Crystal record: NiZnSnO4 (Imma)

The starting structure is that of Zn2SnO4 (Imma), with the Zn on one of its sites replaced by Ni.

Method
VASP relaxed the atoms and the lattice in PBE+U, with PBE PAW potentials (O, Ni_pv, Zn, Sn_d), a 520 eV cutoff, Gaussian smearing of 0.05 eV, U = 6.2 eV on Ni d and 5×5×2 k-points along the computed cell's own vectors. r2SCAN was run once at that geometry, with no U, from the same starting spins. The spins are collinear and spin–orbit coupling is left out, so no moment has an orbital part. An atom's moment is the part within a sphere round it, so the atoms' moments needn't add up to the cell's. In a test, such moments on V to Ni lay typically 0.2 to 0.4 μB from measured ordered moments. In a test, a search of spin orders like the one below ended with antiparallel spins for three in four known antiferromagnets, and with parallel ones for seven in eight ferromagnets.

Computing times, on virtual CPUs of a shared server
Method | k-points | Work | Runs | Total CPU time
PBE+U (VASP) | 5×5×2 | 1 cell of 28 atoms, relaxed | 6 | 4.3 h
r2SCAN (VASP) | 5×5×2 | 1 cell of 28 atoms, fixed geometry | 1 | 1.8 h
A total includes any relaxation, mostly from another method's geometry, and further runs for band edges, spin states, other properties or references, whose cells and meshes can differ.

The PBE+U formation energy is against the pure elements, each relaxed by the same method but with no U on Ni. It includes the fitted corrections of Wang et al. (2021) that the Materials Project uses: −0.687 eV for each O and −2.541 eV for each Ni. In a test on known compounds, such values lay typically 0.05 eV per atom from measured enthalpies, and over 0.18 in one case of ten. It doesn't show whether the crystal is stable against other compounds.

Results
Net spin moment of the 28-atom cell: PBE+U gives 0.00 μB, r2SCAN gives 0.00 μB
Formation energy: PBE+U gives −1.793 eV/atom
Volume: PBE+U gives 11.83 Å³ per atom

In PBE+U the state given has antiparallel spins that cancel, and a gap at the computed k-points. Its spins started with sizes of 3 μB on Ni. The cell was doubled to hold this order. The crystal was first relaxed from a start with parallel spins, and two other patterns of signs were then tried at that geometry. The lower lay 2 meV per atom of Ni below the first state, so it was relaxed in its turn and is the one given. The first had parallel spins, with a net moment of 8.00 μB for this cell. So small a difference leaves the true order open. The relaxation kept the symmetry of the atoms and their starting spins. Any distortions of under 0.02 Å were then averaged out.

Structure
The crystal is orthorhombic (Imma). Its 28-atom cell in fractional coordinates:
a, b, c = 6.066, 6.156, 10.713 Å; α, β, γ = 74.47°, 90°, 119.52°
O 0.3787 0.7573 0.3588
O 0.6088 0.2176 0.1287
O 0.1432 0.7548 0.1274
O 0.6116 0.7548 0.1274
O 0.3884 0.2452 0.8726
O 0.8568 0.2452 0.8726
O 0.3912 0.7824 0.8713
O 0.6213 0.2427 0.6412
O 0.8787 0.7573 0.8588
O 0.1088 0.2176 0.6287
O 0.6432 0.7548 0.6274
O 0.1116 0.7548 0.6274
O 0.8884 0.2452 0.3726
O 0.3568 0.2452 0.3726
O 0.8912 0.7824 0.3713
O 0.1213 0.2427 0.1412
Ni 0.25 0 0.25
Ni 0.25 0 0.75
Ni 0.75 0 0.75
Ni 0.75 0 0.25
Zn 0.1948 0.3895 0.9448
Zn 0.8052 0.6105 0.0552
Zn 0.6948 0.3895 0.4448
Zn 0.3052 0.6105 0.5552
Sn 0.25 0.5 0.25
Sn 0.5 0 0
Sn 0.75 0.5 0.75
Sn 0 0 0.5

Spin moments in μB, in the same order of atoms:
PBE+U: 0.06 0.06 0.03 0.03 −0.03 −0.03 −0.06 −0.06 −0.06 −0.06 −0.03 −0.03 0.03 0.03 0.06 0.06 1.78 −1.78 −1.78 1.78 0.00 0.00 0.00 0.00 0.00 0.00 0.00 0.00
r2SCAN: 0.09 0.09 0.04 0.04 −0.04 −0.04 −0.09 −0.09 −0.09 −0.09 −0.04 −0.04 0.04 0.04 0.09 0.09 1.67 −1.67 −1.67 1.67 0.00 0.00 0.00 0.00 −0.01 0.00 0.01 0.00